Trigonal Ga8PAs4Sb3 from first principles

The starting structure is that of GaAs (F-43m), with 3/8 of the As replaced by Sb and 1/8 of the As replaced by P in one ordered arrangement.

We optimised the atoms and lattice with plane-wave r2SCAN in VASP, keeping the symmetry. We then ran the hybrid HSE06 (VASP) on the result. For comparison we relaxed it with PBEsol (VASP).

Computing times, on virtual CPUs of a shared Intel Xeon server
Method | k-points | One run
r2SCAN (VASP) | 8×8×8 | 5.8 min on 16 CPUs
PBEsol (VASP) | 8×8×8 | 2.9 min on 16 CPUs
mBEEF (VASP) | 8×8×8 | 6.2 min on 16 CPUs
HSE06 (VASP) | 4×4×4 | 79 min on 16 CPUs
One run is the wall time to compute the 16-atom cell from scratch, at fixed geometry with those k-points, plus any analysis of its bands, orbitals and charges, which differs between methods.

Spin-orbit coupling is left out of the properties listed below, though the crystal holds Sb. The formation energy's elemental references include orthorhombic P.

The crystal is trigonal (R3m). Its primitive cell in POSCAR format:
Ga8PAs4Sb3
1.0
-4.1152 0 0
2.0576 -3.5638 0
2.0576 1.1879 26.9175
P Ga As Sb
1 8 4 3
Direct
0.8184 0.9092 0.7276
0.9961 0.998 0.9941
0.743 0.3715 0.1146
0.4999 0.7499 0.2498
0.2465 0.1233 0.3698
0.0036 0.5018 0.5053
0.7601 0.88 0.6401
0.5024 0.2512 0.7536
0.2493 0.6246 0.8739
0.057 0.0285 0.0855
0.5605 0.7803 0.3408
0.5633 0.2817 0.845
0.3102 0.6551 0.9653
0.8087 0.4043 0.213
0.3123 0.1561 0.4684
0.0687 0.5343 0.603

Property | Method and value
Band gap (eV) | r2SCAN gives 0.00, HSE06 gives 0.16, PBEsol gives 0.00
Formation energy (eV/atom) | r2SCAN gives −0.332, PBEsol gives −0.211
Volume per atom (Å³) | r2SCAN gives 24.67, PBEsol gives 24.51

It has no band gap in r2SCAN.

At 0 K, the machine-learned potential PET-MAD-S 1.6 finds no imaginary vibration in a supercell of 64 atoms.